Relaxed structures: Cd5Hg2Se7

In Cd5Hg2Se7, every Se atom was replaced by S or Te. Each began in the structure of Cd5Hg2Se7, and the atoms and the lattice relaxed within its symmetry.

Cd5Hg2S7 (R3m), relaxed in HSE06 (VASP):
{"group": "R3m", "cell": {"a": 4.174, "c": 71.528}, "sites": [["Cd", "3a", 0, 0, 0], ["Cd", "3a", 0, 0, 0.2858], ["Cd", "3a", 0, 0, 0.4283], ["Cd", "3a", 0, 0, 0.7142], ["Cd", "3a", 0, 0, 0.857], ["Hg", "3a", 0, 0, 0.1429], ["Hg", "3a", 0, 0, 0.5716], ["S", "3a", 0, 0, 0.0357], ["S", "3a", 0, 0, 0.1787], ["S", "3a", 0, 0, 0.3216], ["S", "3a", 0, 0, 0.464], ["S", "3a", 0, 0, 0.6075], ["S", "3a", 0, 0, 0.7499], ["S", "3a", 0, 0, 0.8928]]}

Cd5Hg2S7 (R3m), held on the lattice of Cd5Hg2Se7, relaxed in HSE06 (VASP):
{"group": "R3m", "cell": {"a": 4.353, "c": 74.602}, "sites": [["Cd", "3a", 0, 0, 0], ["Cd", "3a", 0, 0, 0.2858], ["Cd", "3a", 0, 0, 0.4283], ["Cd", "3a", 0, 0, 0.7142], ["Cd", "3a", 0, 0, 0.857], ["Hg", "3a", 0, 0, 0.1429], ["Hg", "3a", 0, 0, 0.5716], ["S", "3a", 0, 0, 0.0357], ["S", "3a", 0, 0, 0.1787], ["S", "3a", 0, 0, 0.3215], ["S", "3a", 0, 0, 0.4641], ["S", "3a", 0, 0, 0.6074], ["S", "3a", 0, 0, 0.7499], ["S", "3a", 0, 0, 0.8928]]}

Cd5Hg2S7 (R3m), held on the lattice of Cd5Hg2Se7, relaxed in PBEsol (VASP):
{"group": "R3m", "cell": {"a": 4.321, "c": 73.924}, "sites": [["Cd", "3a", 0, 0, 0.143], ["Cd", "3a", 0, 0, 0.2858], ["Cd", "3a", 0, 0, 0.5718], ["Cd", "3a", 0, 0, 0.7141], ["Cd", "3a", 0, 0, 0.9999], ["Hg", "3a", 0, 0, 0.4284], ["Hg", "3a", 0, 0, 0.8572], ["S", "3a", 0, 0, 0.1072], ["S", "3a", 0, 0, 0.2502], ["S", "3a", 0, 0, 0.3924], ["S", "3a", 0, 0, 0.5361], ["S", "3a", 0, 0, 0.6784], ["S", "3a", 0, 0, 0.8213], ["S", "3a", 0, 0, 0.9643]]}

Cd5Hg2S7 (R3m), held on the lattice of Cd5Hg2Se7, relaxed in r2SCAN (VASP):
{"group": "R3m", "cell": {"a": 4.354, "c": 74.517}, "sites": [["Cd", "3a", 0, 0, 0.0001], ["Cd", "3a", 0, 0, 0.2859], ["Cd", "3a", 0, 0, 0.4282], ["Cd", "3a", 0, 0, 0.7141], ["Cd", "3a", 0, 0, 0.857], ["Hg", "3a", 0, 0, 0.1428], ["Hg", "3a", 0, 0, 0.5717], ["S", "3a", 0, 0, 0.0357], ["S", "3a", 0, 0, 0.1788], ["S", "3a", 0, 0, 0.3216], ["S", "3a", 0, 0, 0.4639], ["S", "3a", 0, 0, 0.6077], ["S", "3a", 0, 0, 0.7498], ["S", "3a", 0, 0, 0.8927]]}
